Relaxed structures: WMo3

In WMo3, every W atom was replaced by Ni, Nb or Ta. Each began in the structure of WMo3, and the atoms and the lattice relaxed within its symmetry.

WMo3 (P2/m), relaxed in AM05 (SIESTA):
{"group": "P2/m", "cell": {"a": 2.716, "b": 4.442, "c": 5.2, "beta": 100.04}, "sites": [["Mo", "1e", 0.5, 0.5, 0], ["Mo", "2m", 0.2515, 0, 0.25], ["W", "1f", 0, 0.5, 0.5]]}

NiMo3 (P2/m), unstable to distortion according to a learned potential, relaxed in AM05 (SIESTA):
{"group": "P2/m", "cell": {"a": 2.594, "b": 4.323, "c": 5.141, "beta": 99.56}, "sites": [["Mo", "1e", 0.5, 0.5, 0], ["Mo", "2m", 0.2695, 0, 0.2559], ["Ni", "1f", 0, 0.5, 0.5]]}

NbMo3 (P2/m), relaxed in AM05 (SIESTA):
{"group": "P2/m", "cell": {"a": 2.75, "b": 4.463, "c": 5.239, "beta": 100.15}, "sites": [["Mo", "1e", 0.5, 0.5, 0], ["Mo", "2m", 0.2526, 0, 0.2481], ["Nb", "1f", 0, 0.5, 0.5]]}

TaMo3 (P2/m), relaxed in PBEsol (VASP):
{"group": "P2/m", "cell": {"a": 2.761, "b": 4.455, "c": 5.235, "beta": 100.2}, "sites": [["Mo", "1e", 0.5, 0.5, 0], ["Mo", "2m", 0.2564, 0, 0.2486], ["Ta", "1f", 0, 0.5, 0.5]]}

TaMo3 (P2/m), relaxed in AM05 (SIESTA):
{"group": "P2/m", "cell": {"a": 2.759, "b": 4.456, "c": 5.236, "beta": 100.19}, "sites": [["Mo", "1e", 0.5, 0.5, 0], ["Mo", "2m", 0.2562, 0, 0.2487], ["Ta", "1f", 0, 0.5, 0.5]]}

NiMo3 (P2/m), held on the lattice of WMo3, relaxed in PBEsol (VASP):
{"group": "P2/m", "cell": {"a": 2.716, "b": 4.442, "c": 5.199, "beta": 100.04}, "sites": [["Mo", "1e", 0.5, 0.5, 0], ["Mo", "2m", 0.2676, 0, 0.2534], ["Ni", "1f", 0, 0.5, 0.5]]}

NiMo3 (P2/m), held on the lattice of WMo3, relaxed in AM05 (SIESTA):
{"group": "P2/m", "cell": {"a": 2.716, "b": 4.442, "c": 5.2, "beta": 100.04}, "sites": [["Mo", "1e", 0.5, 0.5, 0], ["Mo", "2m", 0.2671, 0, 0.2534], ["Ni", "1f", 0, 0.5, 0.5]]}
